Relaxed structures: RhIn

The amount of Ni in RhIn was varied, by putting it in place of one Rh atom in cells of 32, 16 and 8 atoms. In each cell the atoms and the lattice relaxed.

RhIn (Pm-3m), relaxed in MS2 (VASP):
{"group": "Pm-3m", "cell": {"a": 3.191}, "sites": [["In", "1b", 0.5, 0.5, 0.5], ["Rh", "1a", 0, 0, 0]]}

RhIn (Pm-3m), relaxed in HSE12s (our DFT code):
{"group": "Pm-3m", "cell": {"a": 3.189}, "sites": [["In", "1b", 0.5, 0.5, 0.5], ["Rh", "1a", 0, 0, 0]]}

Ni substituting for Rh in RhIn (Pm-3m), 6.25% Ni, relaxed in r2SCAN (our DFT code):
{"group": "Fm-3m", "cell": {"a": 12.801}, "sites": [["In", "32f", 0.1239, 0.1239, 0.1239], ["In", "32f", 0.1249, 0.1249, 0.3751], ["Ni", "4a", 0, 0, 0], ["Rh", "4b", 0, 0, 0.5], ["Rh", "8c", 0.25, 0.25, 0.25], ["Rh", "24d", 0, 0.25, 0.25], ["Rh", "24e", 0, 0, 0.2496]]}

Ni substituting for Rh in RhIn (Pm-3m), 6.25% Ni, relaxed in PBEsol (our DFT code):
{"group": "Fm-3m", "cell": {"a": 12.741}, "sites": [["In", "32f", 0.1238, 0.1238, 0.1238], ["In", "32f", 0.125, 0.125, 0.375], ["Ni", "4a", 0, 0, 0], ["Rh", "4b", 0, 0, 0.5], ["Rh", "8c", 0.25, 0.25, 0.25], ["Rh", "24d", 0, 0.25, 0.25], ["Rh", "24e", 0, 0, 0.2499]]}

Ni substituting for Rh in RhIn (Pm-3m), 6.25% Ni, relaxed in HSE06 (our DFT code):
{"group": "Fm-3m", "cell": {"a": 12.776}, "sites": [["In", "32f", 0.1237, 0.1237, 0.1237], ["In", "32f", 0.1248, 0.1248, 0.3752], ["Ni", "4a", 0, 0, 0], ["Rh", "4b", 0, 0, 0.5], ["Rh", "8c", 0.25, 0.25, 0.25], ["Rh", "24d", 0, 0.25, 0.25], ["Rh", "24e", 0, 0, 0.2501]]}

Ni substituting for Rh in RhIn (Pm-3m), 6.25% Ni, relaxed in HSE12s (our DFT code):
{"group": "Fm-3m", "cell": {"a": 12.742}, "sites": [["In", "32f", 0.1237, 0.1237, 0.1237], ["In", "32f", 0.1248, 0.1248, 0.3752], ["Ni", "4a", 0, 0, 0], ["Rh", "4b", 0, 0, 0.5], ["Rh", "8c", 0.25, 0.25, 0.25], ["Rh", "24d", 0, 0.25, 0.25], ["Rh", "24e", 0, 0, 0.2503]]}

Ni substituting for Rh in RhIn (Pm-3m), 12.5% Ni, relaxed in r2SCAN (our DFT code):
{"group": "Pm-3m", "cell": {"a": 6.392}, "sites": [["In", "8g", 0.2479, 0.2479, 0.2479], ["Ni", "1a", 0, 0, 0], ["Rh", "1b", 0.5, 0.5, 0.5], ["Rh", "3c", 0, 0.5, 0.5], ["Rh", "3d", 0, 0, 0.5]]}

Ni substituting for Rh in RhIn (Pm-3m), 12.5% Ni, relaxed in PBEsol (our DFT code):
{"group": "Pm-3m", "cell": {"a": 6.362}, "sites": [["In", "8g", 0.2479, 0.2479, 0.2479], ["Ni", "1a", 0, 0, 0], ["Rh", "1b", 0.5, 0.5, 0.5], ["Rh", "3c", 0, 0.5, 0.5], ["Rh", "3d", 0, 0, 0.5]]}

Ni substituting for Rh in RhIn (Pm-3m), 12.5% Ni, relaxed in HSE06 (our DFT code):
{"group": "Pm-3m", "cell": {"a": 6.38}, "sites": [["In", "8g", 0.2476, 0.2476, 0.2476], ["Ni", "1a", 0, 0, 0], ["Rh", "1b", 0.5, 0.5, 0.5], ["Rh", "3c", 0, 0.5, 0.5], ["Rh", "3d", 0, 0, 0.5]]}

Ni substituting for Rh in RhIn (Pm-3m), 12.5% Ni, relaxed in HSE12s (our DFT code):
{"group": "Pm-3m", "cell": {"a": 6.364}, "sites": [["In", "8g", 0.2477, 0.2477, 0.2477], ["Ni", "1a", 0, 0, 0], ["Rh", "1b", 0.5, 0.5, 0.5], ["Rh", "3c", 0, 0.5, 0.5], ["Rh", "3d", 0, 0, 0.5]]}

Ni substituting for Rh in RhIn (Pm-3m), 25% Ni, relaxed in r2SCAN (our DFT code):
{"group": "Im-3m", "cell": {"a": 6.378}, "sites": [["In", "8c", 0.25, 0.25, 0.25], ["Ni", "2a", 0, 0, 0], ["Rh", "6b", 0, 0, 0.5]]}

Ni substituting for Rh in RhIn (Pm-3m), 25% Ni, relaxed in PBEsol (our DFT code):
{"group": "Im-3m", "cell": {"a": 6.348}, "sites": [["In", "8c", 0.25, 0.25, 0.25], ["Ni", "2a", 0, 0, 0], ["Rh", "6b", 0, 0, 0.5]]}

Ni substituting for Rh in RhIn (Pm-3m), 25% Ni, relaxed in MS2 (VASP):
{"group": "Im-3m", "cell": {"a": 6.351}, "sites": [["In", "8c", 0.25, 0.25, 0.25], ["Ni", "2a", 0, 0, 0], ["Rh", "6b", 0, 0, 0.5]]}

Ni substituting for Rh in RhIn (Pm-3m), 25% Ni, relaxed in HSE06 (our DFT code):
{"group": "Im-3m", "cell": {"a": 6.369}, "sites": [["In", "8c", 0.25, 0.25, 0.25], ["Ni", "2a", 0, 0, 0], ["Rh", "6b", 0, 0, 0.5]]}

Ni substituting for Rh in RhIn (Pm-3m), 25% Ni, relaxed in HSE12s (our DFT code):
{"group": "Im-3m", "cell": {"a": 6.352}, "sites": [["In", "8c", 0.25, 0.25, 0.25], ["Ni", "2a", 0, 0, 0], ["Rh", "6b", 0, 0, 0.5]]}
